Relaxed structures: LiB6C

In LiB6C, a fraction x of the Li atoms was replaced by Na. Every composition used one cell of 16 atoms with 2 of these sites, and the atoms and the lattice relaxed.

LiB6C (Amm2), relaxed in PBEsol (VASP):
{"group": "Amm2", "cell": {"a": 4.687, "b": 8.964, "c": 5.63}, "sites": [["B", "4c", 0.3164, 0, 0.5762], ["B", "4c", 0.3169, 0, 0.0624], ["B", "4e", 0.5, 0.1691, 0.4814], ["B", "4e", 0.5, 0.1694, 0.1569], ["B", "8f", 0.1935, 0.0981, 0.32], ["C", "4c", 0.1468, 0, 0.818], ["Li", "4d", 0, 0.2062, 0.9991]]}

LiB6C (Amm2), relaxed in HSE12s (VASP):
{"group": "Amm2", "cell": {"a": 4.67, "b": 8.953, "c": 5.614}, "sites": [["B", "4c", 0.3164, 0, 0.5764], ["B", "4c", 0.3169, 0, 0.0623], ["B", "4e", 0.5, 0.1689, 0.4815], ["B", "4e", 0.5, 0.1693, 0.1568], ["B", "8f", 0.1937, 0.0978, 0.3199], ["C", "4c", 0.1457, 0, 0.8181], ["Li", "4d", 0, 0.2066, 0.9992]]}

NaLiB12C2 (Pm), relaxed in r2SCAN (GPAW):
{"group": "Pm", "cell": {"a": 5.333, "b": 4.725, "c": 5.494, "beta": 116.89}, "sites": [["B", "1b", 0.3122, 0.5, 0.6456], ["B", "1b", 0.3253, 0.5, 0.9918], ["B", "1b", 0.6532, 0.5, 0.3189], ["B", "1b", 0.9864, 0.5, 0.3234], ["B", "2c", 0.0577, 0.3182, 0.0632], ["B", "2c", 0.2201, 0.1947, 0.4052], ["B", "2c", 0.4216, 0.1957, 0.2309], ["B", "2c", 0.5757, 0.3169, 0.5775], ["C", "2c", 0.8107, 0.1453, 0.8226], ["Li", "1a", 0.7909, 0, 0.2011], ["Na", "1a", 0.2286, 0, 0.7886]]}

NaLiB12C2 (Pm), relaxed in HSE12s (VASP):
{"group": "Pm", "cell": {"a": 5.315, "b": 4.702, "c": 5.473, "beta": 116.9}, "sites": [["B", "1b", 0.3122, 0.5, 0.6455], ["B", "1b", 0.3253, 0.5, 0.9917], ["B", "1b", 0.6531, 0.5, 0.319], ["B", "1b", 0.9864, 0.5, 0.323], ["B", "2c", 0.0579, 0.3179, 0.0634], ["B", "2c", 0.22, 0.1946, 0.4054], ["B", "2c", 0.4216, 0.1955, 0.2306], ["B", "2c", 0.5755, 0.3167, 0.5773], ["C", "2c", 0.8106, 0.145, 0.8229], ["Li", "1a", 0.7914, 0, 0.2012], ["Na", "1a", 0.2287, 0, 0.7887]]}

NaB6C (Amm2), relaxed in r2SCAN (GPAW):
{"group": "Amm2", "cell": {"a": 4.748, "b": 9.489, "c": 5.697}, "sites": [["B", "4c", 0.3171, 0, 0.577], ["B", "4c", 0.3189, 0, 0.06], ["B", "4e", 0.5, 0.1646, 0.4838], ["B", "4e", 0.5, 0.1659, 0.1577], ["B", "8f", 0.1967, 0.0903, 0.3192], ["C", "4c", 0.1447, 0, 0.8162], ["Na", "4d", 0, 0.217, 0.001]]}

NaB6C (Amm2), relaxed in HSE12s (VASP):
{"group": "Amm2", "cell": {"a": 4.726, "b": 9.461, "c": 5.676}, "sites": [["B", "4c", 0.3169, 0, 0.5769], ["B", "4c", 0.3185, 0, 0.0601], ["B", "4e", 0.5, 0.1645, 0.4838], ["B", "4e", 0.5, 0.1658, 0.1575], ["B", "8f", 0.1964, 0.0904, 0.3192], ["C", "4c", 0.1443, 0, 0.8163], ["Na", "4d", 0, 0.2172, 0.0012]]}
